Computed properties of Fe2InSe2 (I4/mmm)

This crystal was derived from Fe2TlSe2 (I4/mmm) by replacing Tl by In.

Method
We optimised the atoms and lattice with plane-wave PBEsol in VASP, keeping the symmetry. We then ran the hybrid HSE06 (VASP) on the result.

Computing times, on virtual CPUs of a shared Intel Xeon server
Method | k-points | One run
PBEsol (VASP) | 11×11×11 | not given
r2SCAN-L (VASP) | 11×11×11 | not given
revTPSS (VASP) | 11×11×11 | not given
HSE06 (VASP) | 6×6×6 | not given
PBEsol+DMFT (w2dynamics) | 10×10×10 | 12 min on 8 CPUs
One run is the wall time to compute the 5-atom cell from scratch, at fixed geometry with those k-points, plus any analysis of its bands, orbitals and charges, which differs between methods. DMFT's k-points and times are for primitive cells, which can have fewer atoms, and one run covers its bands and all the iterations of its loop.

The anisotropy is the energy with the spins across an axis, as a mean over such directions, less that with them along it. Here that axis is the crystal's main axis of symmetry. It is the spin-orbit part alone, with no dipolar or shape energy, for a perfectly ordered crystal at 0 K, from the magnetic force theorem on a finer k-mesh than the one listed (in the first method, 18×18×18). In tests on 17 metals, PBEsol gave the measured sign for 16, but came within a factor of two for only 10. A semiconductor whose gap it closes can get the wrong sign, as MnTe did. Bulk Fe2InSe2 was computed with parallel spins. At its relaxed geometry under PBEsol, the lower of two antiparallel starts ends within 15 meV per magnetic atom, so the true order is left open.

Structure
The crystal is tetragonal (I4/mmm). Its primitive cell in JSON:
{"lattice_angstrom": [[0.0, -3.5897, 0.0], [-3.5897, 0.0, 0.0], [1.7949, -1.7949, -7.349]], "species": ["Fe", "Fe", "Se", "Se", "In"], "fractional": [[0.75, 0.75, 0.5], [0.25, 0.25, 0.5], [0.362, 0.638, 0.2761], [0.638, 0.362, 0.7239], [0.0, 0.0, 0.0]]}

Properties
Property | Method and value
Formation energy (eV/atom) | PBEsol gives −0.169
Spin moment per atom (μB) | PBEsol gives 1.10, HSE06 gives 1.37
Volume per atom (Å³) | PBEsol gives 18.94
Magnetocrystalline anisotropy (positive for an easy axis), in meV/atom | PBEsol gives 0.125

It has no band gap in PBEsol, and the states at the Fermi level are mainly Fe d. The machine-learned potential PET-OMat-S disagrees on the volume per atom, giving 20.48 Å³. Dynamical mean-field theory (PBEsol+DMFT in w2dynamics; U = 6.6 eV and J = 0.82 eV on Fe d; a static U of 3 eV on Se p) describes the paramagnet at 600 K. Such results depend on U and J, and some true Mott insulators stay metals. The paramagnet is a bad metal, in which d electrons of Fe scatter too strongly to form quasiparticles, so it has no mass enhancement. It has unscreened d moments of up to 2.3 μB.

Stability
At 0 K, the machine-learned potential PET-OMat-S finds no imaginary vibration in a supercell of 20 atoms.